Relaxed structures: AgInO2

Biaxial strain was applied to AgInO2 in the (0001) plane. Positive strain is tensile. The atoms and the rest of the lattice relaxed, so that the only stress is the imposed one.

AgInO2 (R-3m), relaxed in AM05 (SIESTA):
{"group": "R-3m", "cell": {"a": 3.312, "c": 18.969}, "sites": [["Ag", "3a", 0, 0, 0], ["In", "3b", 0, 0, 0.5], ["O", "6c", 0, 0, 0.1097]]}

AgInO2 (R-3m), +1.2% biaxial strain in the (0001) plane, relaxed in PBEsol (VASP):
{"group": "R-3m", "cell": {"a": 3.325, "c": 18.688}, "sites": [["Ag", "3a", 0, 0, 0], ["In", "3b", 0, 0, 0.5], ["O", "6c", 0, 0, 0.1101]]}

AgInO2 (R-3m), +1.2% biaxial strain in the (0001) plane, relaxed in AM05 (SIESTA):
{"group": "R-3m", "cell": {"a": 3.352, "c": 18.841}, "sites": [["Ag", "3a", 0, 0, 0], ["In", "3b", 0, 0, 0.5], ["O", "6c", 0, 0, 0.1104]]}

AgInO2 (R-3m), +2.4% biaxial strain in the (0001) plane, relaxed in PBEsol (VASP):
{"group": "R-3m", "cell": {"a": 3.364, "c": 18.559}, "sites": [["Ag", "3a", 0, 0, 0], ["In", "3b", 0, 0, 0.5], ["O", "6c", 0, 0, 0.1108]]}

AgInO2 (R-3m), +2.4% biaxial strain in the (0001) plane, relaxed in AM05 (SIESTA):
{"group": "R-3m", "cell": {"a": 3.391, "c": 18.716}, "sites": [["Ag", "3a", 0, 0, 0], ["In", "3b", 0, 0, 0.5], ["O", "6c", 0, 0, 0.111]]}

AgInO2 (R-3m), +3.6% biaxial strain in the (0001) plane, relaxed in PBEsol (VASP):
{"group": "R-3m", "cell": {"a": 3.404, "c": 18.431}, "sites": [["Ag", "3a", 0, 0, 0], ["In", "3b", 0, 0, 0.5], ["O", "6c", 0, 0, 0.1115]]}

AgInO2 (R-3m), +3.6% biaxial strain in the (0001) plane, relaxed in AM05 (SIESTA):
{"group": "R-3m", "cell": {"a": 3.431, "c": 18.592}, "sites": [["Ag", "3a", 0, 0, 0], ["In", "3b", 0, 0, 0.5], ["O", "6c", 0, 0, 0.1117]]}

AgInO2 (R-3m), +3.6% biaxial strain in the (0001) plane, other dimensions held, relaxed in PBEsol (VASP):
{"group": "R-3m", "cell": {"a": 3.404, "c": 18.816}, "sites": [["Ag", "3a", 0, 0, 0], ["In", "3b", 0, 0, 0.5], ["O", "6c", 0, 0, 0.1109]]}

AgInO2 (R-3m), +3.6% biaxial strain in the (0001) plane, other dimensions held, relaxed in AM05 (SIESTA):
{"group": "R-3m", "cell": {"a": 3.431, "c": 18.968}, "sites": [["Ag", "3a", 0, 0, 0], ["In", "3b", 0, 0, 0.5], ["O", "6c", 0, 0, 0.1112]]}
